Crystal record: RbSiH2 (C2)

RbSiH2 was built from RbGeH2 (C2) by replacing Ge by Si.

We optimised the atoms and lattice with plane-wave r2SCAN in our DFT code, keeping the symmetry. For comparison we relaxed it with the hybrid HSE06 (our DFT code), PBEsol (our DFT code) and the machine-learned potential MACE-MPA-0.

Computing times, on virtual CPUs of a shared AMD EPYC server
Method | k-points | One run
r2SCAN (our DFT code) | 6×6×5 | 54 s on 1 CPU
PBEsol (our DFT code) | 6×6×5 | 33 s on 1 CPU
r2SCAN+SOC (our DFT code) | 6×6×5 | 2 min on 1 CPU
HSE06 (our DFT code) | 3×3×2 | 37 s on 1 CPU
N12-SX (VASP) | 3×3×2 | not given
MACE-MPA-0 | n/a | under 1 s on 1 CPU
One run is the wall time to compute the 8-atom cell from scratch, at fixed geometry with those k-points, plus any analysis of its bands, orbitals and charges, which differs between methods. Semilocal runs correct the energies, forces and stresses of HSE06 (our DFT code) and N12-SX (VASP) for a coarse k-mesh, and a single run's time leaves them out.

The HSE06 k-mesh is coarse, which can put its gap about 0.05 eV off.

The crystal is monoclinic (C2). Its primitive cell in extended XYZ format, in Å:
8
Lattice="5.8628 -2.7375 -0.029 5.8628 2.7375 -0.029 -5.2036 0 6.0593" pbc="T T T"
H 1.806 1.419 4.825
H 4.716 1.419 1.177
H 6.25 -0.01 1.994
H 0.273 -0.01 4.007
Si 1.378 -0.042 5.074
Si 5.144 -0.042 0.927
Rb 1.569 0.02 1.441
Rb 4.953 0.02 4.56

Rb has 5 H at 2.88 to 3.06 Å.

Property | r2SCAN | HSE06 | PBEsol | MACE-MPA-0
Band gap (eV) | 2.48 | 2.86 | 2.15 | n/a
Formation energy (eV/atom) | −0.170 | −0.129 | −0.126 | −0.139
Volume per atom (Å³) | 24.21 | 24.71 | 23.12 | 22.70
Mean static permittivity | 5.4 | n/a | 5.9 | n/a
Bulk modulus (GPa) | n/a | 9 | 10 | 12
Harmonic-mean electron mass (m_e) | 0.495 | 0.487 | 0.487 | n/a
Harmonic-mean hole mass (m_e) | 2.24 | 2.11 | 2.16 | n/a
Mean electronic permittivity | 3.18 | n/a | 3.56 | n/a
Shear modulus (GPa) | n/a | 3 | 3 | 5
Debye temperature from elasticity (K) | n/a | 154 | 136 | 189
Highest TO phonon at Γ (cm⁻¹) | 1939 | 1939 | 1877 | 1849

In r2SCAN the gap is indirect; the valence edge is mainly Si p; the conduction edge is mainly Rb s and Si s.

At 0 K, r2SCAN finds no imaginary vibration at the zone centre.